Relaxed structures: SrCu5

In SrCu5, every Cu atom was replaced by Pd, Ag or Au. Each began in the structure of SrCu5, and the atoms and the lattice relaxed within its symmetry.

SrCu5 (P6/mmm), relaxed in PBEsol (Quantum ESPRESSO):
{"group": "P6/mmm", "cell": {"a": 5.158, "c": 3.963}, "sites": [["Cu", "2c", "1/3", "2/3", 0], ["Cu", "3g", 0, 0.5, 0.5], ["Sr", "1a", 0, 0, 0]]}

SrAg5 (P6/mmm), relaxed in PBEsol (Quantum ESPRESSO):
{"group": "P6/mmm", "cell": {"a": 5.642, "c": 4.551}, "sites": [["Ag", "2c", "1/3", "2/3", 0], ["Ag", "3g", 0, 0.5, 0.5], ["Sr", "1a", 0, 0, 0]]}

SrPd5 (P6/mmm), held on the lattice of SrCu5, relaxed in PBEsol (Quantum ESPRESSO):
{"group": "P6/mmm", "cell": {"a": 5.157, "c": 3.966}, "sites": [["Pd", "2c", "1/3", "2/3", 0], ["Pd", "3g", 0, 0.5, 0.5], ["Sr", "1a", 0, 0, 0]]}
